Relaxed structures: NbW6Mo

In NbW6Mo, one Nb atom in 4 was replaced by Sc or Ta. All runs used one cell of 32 atoms, in which the atoms and the lattice relaxed.

NbW6Mo (P4/mmm), relaxed in HSE06:
{"group": "P4/mmm", "cell": {"a": 4.486, "c": 6.347}, "sites": [["Mo", "1d", 0.5, 0.5, 0.5], ["Nb", "1a", 0, 0, 0], ["W", "1b", 0, 0, 0.5], ["W", "1c", 0.5, 0.5, 0], ["W", "4i", 0, 0.5, 0.2527]]}

NbW6Mo (P4/mmm), relaxed in HISS:
{"group": "P4/mmm", "cell": {"a": 4.477, "c": 6.336}, "sites": [["Mo", "1d", 0.5, 0.5, 0.5], ["Nb", "1a", 0, 0, 0], ["W", "1b", 0, 0, 0.5], ["W", "1c", 0.5, 0.5, 0], ["W", "4i", 0, 0.5, 0.2529]]}

Sc substituting for Nb in NbW6Mo (P4/mmm), 1 in 4, relaxed in r2SCAN:
{"group": "I4/mmm", "cell": {"a": 8.995, "c": 12.738}, "sites": [["Mo", "8f", 0.25, 0.25, 0.25], ["Nb", "2b", 0, 0, 0.5], ["Nb", "4c", 0, 0.5, 0], ["Sc", "2a", 0, 0, 0], ["W", "4d", 0, 0.5, 0.25], ["W", "4e", 0, 0, 0.2492], ["W", "8h", 0.2489, 0.2489, 0], ["W", "16n", 0, 0.2492, 0.3743], ["W", "16n", 0, 0.2525, 0.1275]]}

Sc substituting for Nb in NbW6Mo (P4/mmm), 1 in 4, relaxed in PBEsol:
{"group": "I4/mmm", "cell": {"a": 8.945, "c": 12.663}, "sites": [["Mo", "8f", 0.25, 0.25, 0.25], ["Nb", "2b", 0, 0, 0.5], ["Nb", "4c", 0, 0.5, 0], ["Sc", "2a", 0, 0, 0], ["W", "4d", 0, 0.5, 0.25], ["W", "4e", 0, 0, 0.2493], ["W", "8h", 0.2491, 0.2491, 0], ["W", "16n", 0, 0.2492, 0.3744], ["W", "16n", 0, 0.2521, 0.1272]]}

Sc substituting for Nb in NbW6Mo (P4/mmm), 1 in 4, relaxed in HSE06:
{"group": "I4/mmm", "cell": {"a": 8.975, "c": 12.71}, "sites": [["Mo", "8f", 0.25, 0.25, 0.25], ["Nb", "2b", 0, 0, 0.5], ["Nb", "4c", 0, 0.5, 0], ["Sc", "2a", 0, 0, 0], ["W", "4d", 0, 0.5, 0.25], ["W", "4e", 0, 0, 0.2491], ["W", "8h", 0.2487, 0.2487, 0], ["W", "16n", 0, 0.2491, 0.3742], ["W", "16n", 0, 0.2528, 0.1278]]}

Sc substituting for Nb in NbW6Mo (P4/mmm), 1 in 4, relaxed in HISS:
{"group": "I4/mmm", "cell": {"a": 8.957, "c": 12.689}, "sites": [["Mo", "8f", 0.25, 0.25, 0.25], ["Nb", "2b", 0, 0, 0.5], ["Nb", "4c", 0, 0.5, 0], ["Sc", "2a", 0, 0, 0], ["W", "4d", 0, 0.5, 0.25], ["W", "4e", 0, 0, 0.249], ["W", "8h", 0.2486, 0.2486, 0], ["W", "16n", 0, 0.2492, 0.374], ["W", "16n", 0, 0.2529, 0.128]]}

Ta substituting for Nb in NbW6Mo (P4/mmm), 1 in 4, relaxed in r2SCAN:
{"group": "I4/mmm", "cell": {"a": 8.995, "c": 12.725}, "sites": [["Mo", "8f", 0.25, 0.25, 0.25], ["Nb", "2b", 0, 0, 0.5], ["Nb", "4c", 0, 0.5, 0], ["Ta", "2a", 0, 0, 0], ["W", "4d", 0, 0.5, 0.25], ["W", "4e", 0, 0, 0.2497], ["W", "8h", 0.2497, 0.2497, 0], ["W", "16n", 0, 0.2499, 0.3738], ["W", "16n", 0, 0.2503, 0.1263]]}

Ta substituting for Nb in NbW6Mo (P4/mmm), 1 in 4, relaxed in PBEsol:
{"group": "I4/mmm", "cell": {"a": 8.945, "c": 12.66}, "sites": [["Mo", "8f", 0.25, 0.25, 0.25], ["Nb", "2b", 0, 0, 0.5], ["Nb", "4c", 0, 0.5, 0], ["Ta", "2a", 0, 0, 0], ["W", "4d", 0, 0.5, 0.25], ["W", "4e", 0, 0, 0.2498], ["W", "8h", 0.2497, 0.2497, 0], ["W", "16n", 0, 0.2499, 0.374], ["W", "16n", 0, 0.2503, 0.1262]]}

Ta substituting for Nb in NbW6Mo (P4/mmm), 1 in 4, relaxed in HSE06:
{"group": "I4/mmm", "cell": {"a": 8.973, "c": 12.695}, "sites": [["Mo", "8f", 0.25, 0.25, 0.25], ["Nb", "2b", 0, 0, 0.5], ["Nb", "4c", 0, 0.5, 0], ["Ta", "2a", 0, 0, 0], ["W", "4d", 0, 0.5, 0.25], ["W", "4e", 0, 0, 0.2498], ["W", "8h", 0.2497, 0.2497, 0], ["W", "16n", 0, 0.2499, 0.3737], ["W", "16n", 0, 0.2504, 0.1266]]}

Ta substituting for Nb in NbW6Mo (P4/mmm), 1 in 4, relaxed in HISS:
{"group": "I4/mmm", "cell": {"a": 8.955, "c": 12.673}, "sites": [["Mo", "8f", 0.25, 0.25, 0.25], ["Nb", "2b", 0, 0, 0.5], ["Nb", "4c", 0, 0.5, 0], ["Ta", "2a", 0, 0, 0], ["W", "4d", 0, 0.5, 0.25], ["W", "4e", 0, 0, 0.2497], ["W", "8h", 0.2497, 0.2497, 0], ["W", "16n", 0, 0.2499, 0.3736], ["W", "16n", 0, 0.2504, 0.1267]]}
